Relaxed structures: Al6N2P3As

Hydrostatic pressure was applied to Al6N2P3As. The atoms and the lattice relaxed at each pressure.

Al6N2P3As (P3m1), relaxed in GAM (VASP):
{"group": "P3m1", "cell": {"a": 3.665, "c": 17.992}, "sites": [["Al", "1b", "1/3", "2/3", 0.3505], ["Al", "1b", "1/3", "2/3", 0.6608], ["Al", "1b", "1/3", "2/3", 0.9896], ["Al", "1c", "2/3", "1/3", 0.1691], ["Al", "1c", "2/3", "1/3", 0.4816], ["Al", "1c", "2/3", "1/3", 0.8578], ["As", "1b", "1/3", "2/3", 0.7988], ["N", "1b", "1/3", "2/3", 0.4553], ["N", "1c", "2/3", "1/3", 0.9627], ["P", "1b", "1/3", "2/3", 0.1205], ["P", "1c", "2/3", "1/3", 0.3004], ["P", "1c", "2/3", "1/3", 0.6128]]}

Al6N2P3As (P3m1), at 2 GPa, relaxed in r2SCAN (VASP):
{"group": "P3m1", "cell": {"a": 3.612, "c": 17.899}, "sites": [["Al", "1b", "1/3", "2/3", 0.352], ["Al", "1b", "1/3", "2/3", 0.6634], ["Al", "1b", "1/3", "2/3", 0.9874], ["Al", "1c", "2/3", "1/3", 0.1688], ["Al", "1c", "2/3", "1/3", 0.482], ["Al", "1c", "2/3", "1/3", 0.8574], ["As", "1b", "1/3", "2/3", 0.7986], ["N", "1b", "1/3", "2/3", 0.4568], ["N", "1c", "2/3", "1/3", 0.962], ["P", "1b", "1/3", "2/3", 0.1184], ["P", "1c", "2/3", "1/3", 0.3], ["P", "1c", "2/3", "1/3", 0.6133]]}

Al6N2P3As (P3m1), at 2 GPa, relaxed in PBEsol (GPAW):
{"group": "P3m1", "cell": {"a": 3.611, "c": 17.955}, "sites": [["Al", "1b", "1/3", "2/3", 0.3523], ["Al", "1b", "1/3", "2/3", 0.6632], ["Al", "1b", "1/3", "2/3", 0.9872], ["Al", "1c", "2/3", "1/3", 0.169], ["Al", "1c", "2/3", "1/3", 0.4814], ["Al", "1c", "2/3", "1/3", 0.8579], ["As", "1b", "1/3", "2/3", 0.7983], ["N", "1b", "1/3", "2/3", 0.4574], ["N", "1c", "2/3", "1/3", 0.9628], ["P", "1b", "1/3", "2/3", 0.1181], ["P", "1c", "2/3", "1/3", 0.2999], ["P", "1c", "2/3", "1/3", 0.6125]]}

Al6N2P3As (P3m1), at 2 GPa, relaxed in GAM (VASP):
{"group": "P3m1", "cell": {"a": 3.636, "c": 17.889}, "sites": [["Al", "1b", "1/3", "2/3", 0.3509], ["Al", "1b", "1/3", "2/3", 0.661], ["Al", "1b", "1/3", "2/3", 0.9893], ["Al", "1c", "2/3", "1/3", 0.1691], ["Al", "1c", "2/3", "1/3", 0.4815], ["Al", "1c", "2/3", "1/3", 0.8579], ["As", "1b", "1/3", "2/3", 0.7984], ["N", "1b", "1/3", "2/3", 0.4559], ["N", "1c", "2/3", "1/3", 0.9629], ["P", "1b", "1/3", "2/3", 0.1202], ["P", "1c", "2/3", "1/3", 0.3004], ["P", "1c", "2/3", "1/3", 0.6126]]}

Al6N2P3As (P3m1), at 4 GPa, relaxed in r2SCAN (VASP):
{"group": "P3m1", "cell": {"a": 3.589, "c": 17.815}, "sites": [["Al", "1b", "1/3", "2/3", 0.3522], ["Al", "1b", "1/3", "2/3", 0.6635], ["Al", "1b", "1/3", "2/3", 0.9873], ["Al", "1c", "2/3", "1/3", 0.1689], ["Al", "1c", "2/3", "1/3", 0.482], ["Al", "1c", "2/3", "1/3", 0.8574], ["As", "1b", "1/3", "2/3", 0.7984], ["N", "1b", "1/3", "2/3", 0.4571], ["N", "1c", "2/3", "1/3", 0.9622], ["P", "1b", "1/3", "2/3", 0.1182], ["P", "1c", "2/3", "1/3", 0.2999], ["P", "1c", "2/3", "1/3", 0.6131]]}

Al6N2P3As (P3m1), at 4 GPa, relaxed in PBEsol (GPAW):
{"group": "P3m1", "cell": {"a": 3.585, "c": 17.878}, "sites": [["Al", "1b", "1/3", "2/3", 0.3525], ["Al", "1b", "1/3", "2/3", 0.6633], ["Al", "1b", "1/3", "2/3", 0.9872], ["Al", "1c", "2/3", "1/3", 0.1692], ["Al", "1c", "2/3", "1/3", 0.4813], ["Al", "1c", "2/3", "1/3", 0.8581], ["As", "1b", "1/3", "2/3", 0.798], ["N", "1b", "1/3", "2/3", 0.4577], ["N", "1c", "2/3", "1/3", 0.9631], ["P", "1b", "1/3", "2/3", 0.1178], ["P", "1c", "2/3", "1/3", 0.2998], ["P", "1c", "2/3", "1/3", 0.6122]]}

Al6N2P3As (P3m1), at 4 GPa, relaxed in GAM (VASP):
{"group": "P3m1", "cell": {"a": 3.61, "c": 17.797}, "sites": [["Al", "1b", "1/3", "2/3", 0.3512], ["Al", "1b", "1/3", "2/3", 0.6611], ["Al", "1b", "1/3", "2/3", 0.989], ["Al", "1c", "2/3", "1/3", 0.1692], ["Al", "1c", "2/3", "1/3", 0.4814], ["Al", "1c", "2/3", "1/3", 0.8579], ["As", "1b", "1/3", "2/3", 0.7982], ["N", "1b", "1/3", "2/3", 0.4563], ["N", "1c", "2/3", "1/3", 0.9632], ["P", "1b", "1/3", "2/3", 0.1198], ["P", "1c", "2/3", "1/3", 0.3003], ["P", "1c", "2/3", "1/3", 0.6124]]}

Al6N2P3As (P3m1), at 8 GPa, relaxed in r2SCAN (VASP):
{"group": "P3m1", "cell": {"a": 3.547, "c": 17.671}, "sites": [["Al", "1b", "1/3", "2/3", 0.3525], ["Al", "1b", "1/3", "2/3", 0.6637], ["Al", "1b", "1/3", "2/3", 0.987], ["Al", "1c", "2/3", "1/3", 0.169], ["Al", "1c", "2/3", "1/3", 0.4819], ["Al", "1c", "2/3", "1/3", 0.8576], ["As", "1b", "1/3", "2/3", 0.7981], ["N", "1b", "1/3", "2/3", 0.4576], ["N", "1c", "2/3", "1/3", 0.9626], ["P", "1b", "1/3", "2/3", 0.1177], ["P", "1c", "2/3", "1/3", 0.2997], ["P", "1c", "2/3", "1/3", 0.6127]]}

Al6N2P3As (P3m1), at 8 GPa, relaxed in PBEsol (GPAW):
{"group": "P3m1", "cell": {"a": 3.541, "c": 17.736}, "sites": [["Al", "1b", "1/3", "2/3", 0.3528], ["Al", "1b", "1/3", "2/3", 0.6635], ["Al", "1b", "1/3", "2/3", 0.9869], ["Al", "1c", "2/3", "1/3", 0.1693], ["Al", "1c", "2/3", "1/3", 0.4812], ["Al", "1c", "2/3", "1/3", 0.8583], ["As", "1b", "1/3", "2/3", 0.7977], ["N", "1b", "1/3", "2/3", 0.4582], ["N", "1c", "2/3", "1/3", 0.9636], ["P", "1b", "1/3", "2/3", 0.1173], ["P", "1c", "2/3", "1/3", 0.2995], ["P", "1c", "2/3", "1/3", 0.6118]]}

Al6N2P3As (P3m1), at 8 GPa, relaxed in LDA (VASP):
{"group": "P3m1", "cell": {"a": 3.518, "c": 17.641}, "sites": [["Al", "1b", "1/3", "2/3", 0.3529], ["Al", "1b", "1/3", "2/3", 0.6637], ["Al", "1b", "1/3", "2/3", 0.9869], ["Al", "1c", "2/3", "1/3", 0.1694], ["Al", "1c", "2/3", "1/3", 0.4813], ["Al", "1c", "2/3", "1/3", 0.8583], ["As", "1b", "1/3", "2/3", 0.7977], ["N", "1b", "1/3", "2/3", 0.458], ["N", "1c", "2/3", "1/3", 0.9632], ["P", "1b", "1/3", "2/3", 0.1172], ["P", "1c", "2/3", "1/3", 0.2995], ["P", "1c", "2/3", "1/3", 0.6118]]}

Al6N2P3As (P3m1), at 8 GPa, relaxed in GAM (VASP):
{"group": "P3m1", "cell": {"a": 3.563, "c": 17.635}, "sites": [["Al", "1b", "1/3", "2/3", 0.3507], ["Al", "1b", "1/3", "2/3", 0.6618], ["Al", "1b", "1/3", "2/3", 0.9888], ["Al", "1c", "2/3", "1/3", 0.1689], ["Al", "1c", "2/3", "1/3", 0.4808], ["Al", "1c", "2/3", "1/3", 0.8592], ["As", "1b", "1/3", "2/3", 0.7984], ["N", "1b", "1/3", "2/3", 0.4563], ["N", "1c", "2/3", "1/3", 0.9644], ["P", "1b", "1/3", "2/3", 0.1192], ["P", "1c", "2/3", "1/3", 0.2995], ["P", "1c", "2/3", "1/3", 0.612]]}
